Crystal record: LuLiH2F2 (R3m)

LuLiH2F2 was modelled from YAgH2F2 (R3m; itself made from CaHF by substitution) by replacing Ag by Li, then replacing Y by Lu.

VASP relaxed the cell in PBE+D3(BJ), with PBE PAW potentials (H, Li_sv, F, Lu_3), a 520 eV cutoff, Gaussian smearing of 0.02 eV. That geometry also served for the hybrid HSE06@PBE (GPAW). A copy was also relaxed with the machine-learned potential SevenNet-l3i5+D3(BJ).

Computing times, on virtual CPUs of a shared server
Method | k-points | One run
PBE+D3(BJ) (VASP) | 9×9×9 | not given
mBJ (VASP) | 9×9×9 | not given
HSE06@PBE (GPAW) | 5×5×5 | 5.4 min on 2 CPUs
SevenNet-l3i5+D3(BJ) | n/a | under 1 s on 1 CPU
One run is the wall time to compute the 6-atom cell from scratch, at fixed geometry with those k-points, plus any analysis of its bands, orbitals and charges, which differs between methods.

A machine-learned potential finds that this structure, once disturbed, distorts and gains at least 95 meV per atom. The HSE06@PBE k-mesh misses a band edge, which was reached by a step of 0.21 eV along the PBE+D3(BJ) bands. PBE+D3(BJ) (VASP): With the Lu_3 pseudopotential, Lu's bonds to O and F come out up to about 1% shorter than in all-electron runs with the same functional, and volumes up to 4% smaller.

data_LuLiH2F2
_symmetry_space_group_name_H-M 'R3m'
_symmetry_Int_Tables_number 160
_cell_length_a 3.691
_cell_length_b 3.691
_cell_length_c 17.604
_cell_angle_alpha 90
_cell_angle_beta 90
_cell_angle_gamma 120
loop_
_atom_site_label
_atom_site_fract_x
_atom_site_fract_y
_atom_site_fract_z
H1 0 0 0.0064
H2 0 0 0.4877
F1 0 0 0.2435
F2 0 0 0.7603
Lu1 0 0 0.1253
Li1 0 0 0.6267

At 0 K, SevenNet-l3i5+D3(BJ) finds it unstable, with imaginary vibration at the zone centre (down to 266i cm⁻¹).

Method | Band gap (eV) | Formation energy (eV/atom) | Volume per atom (Å³)
PBE+D3(BJ) | 3.97 | −2.000 | 11.54
HSE06@PBE | 5.39 | n/a | n/a
SevenNet-l3i5+D3(BJ) | n/a | −1.952 | 12.88

In PBE+D3(BJ) the gap is nearly direct; the valence edge is mainly H s and F p; the conduction edge is mainly Lu d. mBJ in the program VASP disagrees on the band gap, giving 6.86 eV.